Crystal record: PbHgSe2 (R-3m)

This crystal was built from PbZnS2 (R-3m; itself made from InTe by substitution) by replacing S by Se, then replacing Zn by Hg.

We optimised the atoms and lattice with plane-wave PBE in Quantum ESPRESSO, keeping the symmetry. For comparison we relaxed it with the machine-learned potential SevenNet-l3i5.

Computing times, on virtual CPUs of a shared server
Method | k-points | One run
PBE (Quantum ESPRESSO) | 11×11×11 | 2.6 min on 2 CPUs
SevenNet-l3i5 | n/a | under 1 s on 1 CPU
One run is the wall time to compute the 4-atom cell from scratch, at fixed geometry with those k-points, plus any analysis of its bands, orbitals and charges, which differs between methods.

A machine-learned potential finds that this structure, once disturbed, distorts and gains at least 61 meV per atom. The density of states is a broadened average over interpolated bands, and can be 20% or more from the value at the Fermi level itself. The orbitals' densities at the program's own Fermi level add up to more than the PBE density of states. Two such values in three are over 10% too low, and some by half. The Fermi velocity is from interpolated bands, which at times puts it 10 to 20% too low.

Property | PBE | SevenNet-l3i5
Formation energy (eV/atom) | −0.282 | −0.302
Volume per atom (Å³) | 27.03 | 27.03
Density of states at E_F (states/eV per atom) | 0.17 | n/a
Highest phonon at Γ (cm⁻¹) | n/a | 141
Mean Fermi velocity (10⁵ m/s) | 4.5 | n/a

It has no band gap in PBE.

At 0 K, local-orbital PBE in the program CP2K finds no imaginary vibration at the zone centre, though SevenNet-l3i5 finds almost no stiffness against one strain.

Trigonal, R-3m (No. 166, hexagonal axes), with a = 4.270 Å, c = 20.544 Å
Se 6c (0, 0, 0.2440)
Hg 3b (0, 0, 1/2)
Pb 3a (0, 0, 0)